Relaxed structures: Zr2WSi2

In Zr2WSi2, every W atom was replaced by Nb or Ta. Each began in the structure of Zr2WSi2, and the atoms and the lattice relaxed within its symmetry.

Zr2WSi2 (P4/mbm), relaxed in vdW-DF-cx (VASP):
{"group": "P4/mbm", "cell": {"a": 6.68, "c": 3.766}, "sites": [["Si", "4h", 0.1282, 0.3718, 0.5], ["W", "2b", 0, 0, 0.5], ["Zr", "4g", 0.1747, 0.6747, 0]]}

Zr2WSi2 (P4/mbm), relaxed in mBEEF (VASP):
{"group": "P4/mbm", "cell": {"a": 6.641, "c": 3.795}, "sites": [["Si", "4h", 0.1279, 0.3721, 0.5], ["W", "2b", 0, 0, 0.5], ["Zr", "4g", 0.1752, 0.6752, 0]]}

Zr2NbSi2 (P4/mbm), relaxed in mBEEF (VASP):
{"group": "P4/mbm", "cell": {"a": 6.838, "c": 3.74}, "sites": [["Nb", "2b", 0, 0, 0.5], ["Si", "4h", 0.1239, 0.3761, 0.5], ["Zr", "4g", 0.1763, 0.6763, 0]]}

Zr2TaSi2 (P4/mbm), relaxed in vdW-DF-cx (VASP):
{"group": "P4/mbm", "cell": {"a": 6.841, "c": 3.711}, "sites": [["Si", "4h", 0.1255, 0.3745, 0.5], ["Ta", "2b", 0, 0, 0.5], ["Zr", "4g", 0.1751, 0.6751, 0]]}

Zr2TaSi2 (P4/mbm), relaxed in mBEEF (VASP):
{"group": "P4/mbm", "cell": {"a": 6.799, "c": 3.743}, "sites": [["Si", "4h", 0.125, 0.375, 0.5], ["Ta", "2b", 0, 0, 0.5], ["Zr", "4g", 0.1759, 0.6759, 0]]}
